Relaxed structures: Ga2AlP3

In Ga2AlP3, one Ga atom in 8 (site 2 of 2) was replaced by Zn or Sn. All runs used one cell of 24 atoms, in which the atoms and the lattice relaxed.

Zn substituting for Ga (site 2 of 2) in Ga2AlP3 (P3m1), 1 in 8, relaxed in PBE (VASP):
{"group": "P3m1", "cell": {"a": 7.766, "c": 9.555}, "sites": [["Al", "1b", "1/3", "2/3", 0.6642], ["Al", "3d", 0.3309, 0.1654, 0.6667], ["Ga", "1c", "2/3", "1/3", 0.002], ["Ga", "3d", 0.0029, 0.5014, 0.3327], ["Ga", "3d", 0.1672, 0.3345, 0.0018], ["P", "1a", 0, 0, 0.5844], ["P", "1b", "1/3", "2/3", 0.9133], ["P", "1c", "2/3", "1/3", 0.2506], ["P", "3d", 0.1656, 0.3312, 0.2488], ["P", "3d", 0.3341, 0.167, 0.9165], ["P", "3d", 0.5004, 0.0008, 0.583], ["Zn", "1a", 0, 0, 0.337]]}

Sn substituting for Ga (site 2 of 2) in Ga2AlP3 (P3m1), 1 in 8, relaxed in PBE (VASP):
{"group": "P3m1", "cell": {"a": 7.867, "c": 9.584}, "sites": [["Al", "1b", "1/3", "2/3", 0.6644], ["Al", "3d", 0.3386, 0.1693, 0.6693], ["Ga", "1c", "2/3", "1/3", 0.0009], ["Ga", "3d", 0.1677, 0.3353, 0.9938], ["Ga", "3d", 0.5022, 0.0044, 0.3362], ["P", "1a", 0, 0, 0.5985], ["P", "1b", "1/3", "2/3", 0.9122], ["P", "1c", "2/3", "1/3", 0.2504], ["P", "3d", 0.1761, 0.3522, 0.2449], ["P", "3d", 0.335, 0.1675, 0.9176], ["P", "3d", 0.5, 0.0001, 0.5855], ["Sn", "1a", 0, 0, 0.3315]]}
